Relaxed structures: ZrTi2Mn

Films of ZrTi2Mn with (110) faces were cut to different thicknesses. Each has the bulk's composition, and bare surfaces. Indices refer to the conventional cell of the ordered crystal (P4/mmm). The in-plane lattice was held at the bulk's, and all atoms relaxed.

ZrTi2Mn (P4/mmm), relaxed in PBEsol:
{"group": "P4/mmm", "cell": {"a": 3.0, "c": 7.118}, "sites": [["Mn", "1b", 0, 0, 0.5], ["Ti", "2h", 0.5, 0.5, 0.3049], ["Zr", "1a", 0, 0, 0]]}

The (110) surface of ZrTi2Mn (P4/mmm), 4.2 Å film, relaxed in r2SCAN:
8
Lattice="7.2591 0 0 0 4.2791 0 0 0 15.1216" pbc="T T F"
Zr 0 2.14 6.525
Ti 2.215 0 6.626
Ti 5.044 0 6.626
Mn 3.63 2.14 6.663
Mn 3.63 0 8.459
Ti 2.215 2.14 8.496
Ti 5.044 2.14 8.496
Zr 0 0 8.597

The (110) surface of ZrTi2Mn (P4/mmm), 4.2 Å film, relaxed in PBEsol:
8
Lattice="7.1176 0 0 0 4.2422 0 0 0 15.1216" pbc="T T F"
Zr 0 2.121 6.529
Ti 2.157 0 6.619
Ti 4.961 0 6.619
Mn 3.559 2.121 6.675
Mn 3.559 0 8.446
Ti 2.157 2.121 8.502
Ti 4.961 2.121 8.502
Zr 0 0 8.593

The (110) surface of ZrTi2Mn (P4/mmm), 6.4 Å film, relaxed in r2SCAN:
12
Lattice="7.2591 0 0 0 4.2791 0 0 0 17.2432" pbc="T T F"
Zr 0 2.14 6.475
Ti 2.237 0 6.608
Ti 5.022 0 6.608
Mn 3.63 2.14 6.649
Zr 0 0 8.622
Mn 3.63 0 8.622
Ti 2.16 2.14 8.622
Ti 5.099 2.14 8.622
Ti 2.237 0 10.635
Ti 5.022 0 10.635
Mn 3.63 2.14 10.595
Zr 0 2.14 10.769

The (110) surface of ZrTi2Mn (P4/mmm), 6.4 Å film, relaxed in PBEsol:
12
Lattice="7.1176 0 0 0 4.2422 0 0 0 17.2432" pbc="T T F"
Zr 0 2.121 6.485
Ti 2.182 0 6.605
Ti 4.936 0 6.605
Mn 3.559 2.121 6.672
Zr 0 0 8.622
Mn 3.559 0 8.622
Ti 2.087 2.121 8.622
Ti 5.03 2.121 8.622
Ti 2.182 0 10.638
Ti 4.936 0 10.638
Mn 3.559 2.121 10.571
Zr 0 2.121 10.758

The (110) surface of ZrTi2Mn (P4/mmm), 8.5 Å film, relaxed in r2SCAN:
16
Lattice="7.2591 0 0 0 4.2791 0 0 0 19.3648" pbc="T T F"
Zr 0 2.14 6.435
Ti 2.241 0 6.573
Ti 5.018 0 6.573
Mn 3.63 2.14 6.641
Zr 0 0 8.482
Ti 2.201 2.14 8.534
Ti 5.058 2.14 8.534
Mn 3.63 0 8.609
Ti 2.201 0 10.83
Ti 5.058 0 10.83
Mn 3.63 2.14 10.756
Zr 0 2.14 10.883
Mn 3.63 0 12.724
Ti 2.241 2.14 12.792
Ti 5.018 2.14 12.792
Zr 0 0 12.929

The (110) surface of ZrTi2Mn (P4/mmm), 8.5 Å film, relaxed in PBEsol:
16
Lattice="7.1176 0 0 0 4.2422 0 0 0 19.3648" pbc="T T F"
Zr 0 2.121 6.467
Ti 2.188 0 6.592
Ti 4.93 0 6.592
Mn 3.559 2.121 6.689
Zr 0 0 8.52
Mn 3.559 0 8.616
Ti 2.128 2.121 8.564
Ti 4.99 2.121 8.564
Mn 3.559 2.121 10.749
Ti 2.128 0 10.801
Ti 4.99 0 10.801
Zr 0 2.121 10.845
Mn 3.559 0 12.676
Ti 2.188 2.121 12.773
Ti 4.93 2.121 12.773
Zr 0 0 12.898
